Relaxed structures: Mo2SSe2Te

In Mo2SSe2Te, every Mo atom was replaced by Sn, Hf or Re. Each began in the structure of Mo2SSe2Te, and the atoms and the lattice relaxed within its symmetry.

Sn2SSe2Te (P3m1), unstable to distortion according to a learned potential, relaxed in rev-vdW-DF2 (VASP):
{"group": "P3m1", "cell": {"a": 3.862, "c": 12.381}, "sites": [["S", "1a", 0, 0, 0.6195], ["Se", "1a", 0, 0, 0.9147], ["Se", "1c", "2/3", "1/3", 0.393], ["Sn", "1a", 0, 0, 0.2641], ["Sn", "1c", "2/3", "1/3", 0.7374], ["Te", "1c", "2/3", "1/3", 0.0712]]}

Re2SSe2Te (P3m1), unstable to distortion according to a learned potential, relaxed in rev-vdW-DF2 (VASP):
{"group": "P3m1", "cell": {"a": 3.324, "c": 12.938}, "sites": [["Re", "1a", 0, 0, 0.2659], ["Re", "1c", "2/3", "1/3", 0.7377], ["S", "1a", 0, 0, 0.6277], ["Se", "1a", 0, 0, 0.8677], ["Se", "1c", "2/3", "1/3", 0.3897], ["Te", "1c", "2/3", "1/3", 0.1113]]}

Hf2SSe2Te (P3m1), held on the lattice of Mo2SSe2Te, relaxed in rev-vdW-DF2 (VASP):
{"group": "P3m1", "cell": {"a": 3.323, "c": 13.125}, "sites": [["Hf", "1a", 0, 0, 0.2724], ["Hf", "1c", "2/3", "1/3", 0.7344], ["S", "1a", 0, 0, 0.6145], ["Se", "1a", 0, 0, 0.872], ["Se", "1c", "2/3", "1/3", 0.4042], ["Te", "1c", "2/3", "1/3", 0.1025]]}
